Relaxed structures: KNa2Sb

In KNa2Sb, every Na atom was replaced by Li or Ag. Each began in the structure of KNa2Sb, and the atoms and the lattice relaxed within its symmetry.

KNa2Sb (Fm-3m), relaxed in AM05 (VASP):
{"group": "Fm-3m", "cell": {"a": 7.748}, "sites": [["K", "4b", 0, 0, 0.5], ["Na", "8c", 0.25, 0.25, 0.25], ["Sb", "4a", 0, 0, 0]]}

KNa2Sb (Fm-3m), relaxed in r2SCAN (VASP):
{"group": "Fm-3m", "cell": {"a": 7.738}, "sites": [["K", "4b", 0, 0, 0.5], ["Na", "8c", 0.25, 0.25, 0.25], ["Sb", "4a", 0, 0, 0]]}

KLi2Sb (Fm-3m), relaxed in AM05 (VASP):
{"group": "Fm-3m", "cell": {"a": 7.164}, "sites": [["K", "4b", 0, 0, 0.5], ["Li", "8c", 0.25, 0.25, 0.25], ["Sb", "4a", 0, 0, 0]]}

KAg2Sb (Fm-3m), unstable to distortion according to a learned potential, relaxed in AM05 (VASP):
{"group": "Fm-3m", "cell": {"a": 7.148}, "sites": [["Ag", "8c", 0.25, 0.25, 0.25], ["K", "4b", 0, 0, 0.5], ["Sb", "4a", 0, 0, 0]]}

KAg2Sb (Fm-3m), unstable to distortion according to a learned potential, relaxed in r2SCAN (VASP):
{"group": "Fm-3m", "cell": {"a": 7.23}, "sites": [["Ag", "8c", 0.25, 0.25, 0.25], ["K", "4b", 0, 0, 0.5], ["Sb", "4a", 0, 0, 0]]}

KAg2Sb (Fm-3m), held on the lattice of KNa2Sb, relaxed in PBEsol (GPAW):
{"group": "Fm-3m", "cell": {"a": 7.673}, "sites": [["Ag", "8c", 0.25, 0.25, 0.25], ["K", "4b", 0, 0, 0.5], ["Sb", "4a", 0, 0, 0]]}

KAg2Sb (Fm-3m), held on the lattice of KNa2Sb, relaxed in AM05 (VASP):
{"group": "Fm-3m", "cell": {"a": 7.748}, "sites": [["Ag", "8c", 0.25, 0.25, 0.25], ["K", "4b", 0, 0, 0.5], ["Sb", "4a", 0, 0, 0]]}

KAg2Sb (Fm-3m), held on the lattice of KNa2Sb, relaxed in r2SCAN (VASP):
{"group": "Fm-3m", "cell": {"a": 7.736}, "sites": [["Ag", "8c", 0.25, 0.25, 0.25], ["K", "4b", 0, 0, 0.5], ["Sb", "4a", 0, 0, 0]]}
